Relaxed structures: Zr3Al

In Zr3Al, every Al atom was replaced by Mg, Cd or Hf. Each began in the structure of Zr3Al, and the atoms and the lattice relaxed within its symmetry.

Zr3Mg (Pm-3m), relaxed in PBE (VASP):
{"group": "Pm-3m", "cell": {"a": 4.476}, "sites": [["Mg", "1a", 0, 0, 0], ["Zr", "3c", 0, 0.5, 0.5]]}

Zr3Cd (Pm-3m), relaxed in PBE (VASP):
{"group": "Pm-3m", "cell": {"a": 4.461}, "sites": [["Cd", "1a", 0, 0, 0], ["Zr", "3c", 0, 0.5, 0.5]]}

Zr3Cd (Pm-3m), held on the lattice of Zr3Al, relaxed in PBE (VASP):
{"group": "Pm-3m", "cell": {"a": 4.381}, "sites": [["Cd", "1a", 0, 0, 0], ["Zr", "3c", 0, 0.5, 0.5]]}
